Relaxed structures: CaCuPtO4

One point defect at a time was put into CaCuPtO4: Cu vacancy; Pt vacancy. The perfect cell has 28 atoms. Its lattice was held, and the atoms relaxed.

CaCuPtO4 (Imma), spin-polarized, relaxed in r2SCAN (VASP):
{"group": "Imma", "cell": {"a": 6.027, "b": 6.336, "c": 9.385}, "sites": [["Ca", "4e", 0, 0.25, 0.6603], ["Cu", "4c", 0.25, 0.25, 0.25], ["O", "8h", 0, 0.0483, 0.2141], ["O", "8i", 0.2093, 0.25, 0.9817], ["Pt", "4a", 0, 0, 0]]}

CaCuPtO4 (Imma), spin-polarized, relaxed in SOGGA11 (VASP):
{"group": "Imma", "cell": {"a": 6.104, "b": 6.341, "c": 9.614}, "sites": [["Ca", "4e", 0, 0.25, 0.6607], ["Cu", "4c", 0.25, 0.25, 0.25], ["O", "8h", 0, 0.0447, 0.2099], ["O", "8i", 0.2081, 0.25, 0.9807], ["Pt", "4a", 0, 0, 0]]}

A neutral Cu vacancy in CaCuPtO4 (Imma), 28-atom cell, spin-polarized, relaxed in r2SCAN (VASP):
{"group": "P2/m", "cell": {"a": 6.027, "b": 6.336, "c": 9.385, "beta": 90.0}, "sites": [["Ca", "2m", 0.2648, 0, 0.5861], ["Ca", "2n", 0.2433, 0.5, 0.9158], ["Cu", "1a", 0, 0, 0], ["Cu", "1f", 0, 0.5, 0.5], ["Cu", "1h", 0.5, 0.5, 0.5], ["O", "2m", 0.045, 0, 0.3018], ["O", "2m", 0.4492, 0, 0.2684], ["O", "2n", 0.0241, 0.5, 0.2558], ["O", "2n", 0.4392, 0.5, 0.2085], ["O", "4o", 0.1946, 0.2113, 0.0496], ["O", "4o", 0.267, 0.3059, 0.469], ["Pt", "4o", 0.2399, 0.2497, 0.2553]]}

A neutral Cu vacancy in CaCuPtO4 (Imma), 28-atom cell, spin-polarized, relaxed in PBEsol (VASP):
{"group": "P2/m", "cell": {"a": 6.007, "b": 6.301, "c": 9.365, "beta": 90.0}, "sites": [["Ca", "2m", 0.2637, 0, 0.5854], ["Ca", "2n", 0.2438, 0.5, 0.9162], ["Cu", "1a", 0, 0, 0], ["Cu", "1f", 0, 0.5, 0.5], ["Cu", "1h", 0.5, 0.5, 0.5], ["O", "2m", 0.0447, 0, 0.3016], ["O", "2m", 0.4487, 0, 0.2706], ["O", "2n", 0.0251, 0.5, 0.2524], ["O", "2n", 0.439, 0.5, 0.2076], ["O", "4o", 0.1955, 0.2118, 0.0496], ["O", "4o", 0.2652, 0.3055, 0.4668], ["Pt", "4o", 0.2398, 0.2499, 0.2549]]}

A neutral Pt vacancy in CaCuPtO4 (Imma), 28-atom cell, spin-polarized, relaxed in r2SCAN (VASP):
{"group": "P2/m", "cell": {"a": 6.336, "b": 6.027, "c": 9.385, "beta": 90.0}, "sites": [["Ca", "2m", 0.3117, 0, 0.6359], ["Ca", "2n", 0.2226, 0.5, 0.8839], ["Cu", "4o", 0.2207, 0.2509, 0.2608], ["O", "2m", 0.095, 0, 0.802], ["O", "2m", 0.3733, 0, 0.2697], ["O", "2n", 0.0413, 0.5, 0.2838], ["O", "2n", 0.4709, 0.5, 0.7121], ["O", "4o", 0.1904, 0.2407, 0.0612], ["O", "4o", 0.2508, 0.2892, 0.475], ["Pt", "1a", 0, 0, 0], ["Pt", "1f", 0, 0.5, 0.5], ["Pt", "1h", 0.5, 0.5, 0.5]]}

A neutral Pt vacancy in CaCuPtO4 (Imma), 28-atom cell, spin-polarized, relaxed in PBEsol (VASP):
{"group": "P2/m", "cell": {"a": 6.301, "b": 6.007, "c": 9.365, "beta": 90.0}, "sites": [["Ca", "2m", 0.3103, 0, 0.6364], ["Ca", "2n", 0.2203, 0.5, 0.8842], ["Cu", "4o", 0.2215, 0.2508, 0.2605], ["O", "2m", 0.0964, 0, 0.8026], ["O", "2m", 0.3753, 0, 0.2691], ["O", "2n", 0.0427, 0.5, 0.2838], ["O", "2n", 0.4654, 0.5, 0.711], ["O", "4o", 0.1903, 0.2412, 0.0605], ["O", "4o", 0.2516, 0.2897, 0.4742], ["Pt", "1a", 0, 0, 0], ["Pt", "1f", 0, 0.5, 0.5], ["Pt", "1h", 0.5, 0.5, 0.5]]}

A neutral Pt vacancy in CaCuPtO4 (Imma), 28-atom cell, spin-polarized, relaxed in SOGGA11 (VASP):
{"group": "P2/m", "cell": {"a": 6.341, "b": 6.104, "c": 9.614, "beta": 90.0}, "sites": [["Ca", "2m", 0.3106, 0, 0.6425], ["Ca", "2n", 0.2146, 0.5, 0.884], ["Cu", "4o", 0.2226, 0.2526, 0.2613], ["O", "2m", 0.0991, 0, 0.8077], ["O", "2m", 0.3742, 0, 0.268], ["O", "2n", 0.0383, 0.5, 0.2885], ["O", "2n", 0.4731, 0.5, 0.7079], ["O", "4o", 0.1895, 0.2404, 0.0597], ["O", "4o", 0.2511, 0.2912, 0.4792], ["Pt", "1a", 0, 0, 0], ["Pt", "1f", 0, 0.5, 0.5], ["Pt", "1h", 0.5, 0.5, 0.5]]}
